Relaxed structures: Re2GaC

The crystal structure of Re2GaC was changed from P63/mmc to C2/m or P-6m2. The composition was held, and the atoms and the lattice relaxed within each structure's symmetry.

Re2GaC (C2/m), relaxed in PBEsol (GPAW):
{"group": "C2/m", "cell": {"a": 13.733, "b": 2.872, "c": 5.064, "beta": 96.52}, "sites": [["C", "4i", 0.2426, 0.5, 0.2102], ["Ga", "4i", 0.0031, 0.5, 0.2554], ["Re", "4i", 0.1414, 0, 0.0282], ["Re", "4i", 0.1702, 0.5, 0.5653]]}

Re2GaC (P-6m2), relaxed in PBEsol (GPAW):
{"group": "P-6m2", "cell": {"a": 2.824, "c": 7.077}, "sites": [["C", "1f", "2/3", "1/3", 0.5], ["Ga", "1c", "1/3", "2/3", 0], ["Re", "2g", 0, 0, 0.3029]]}
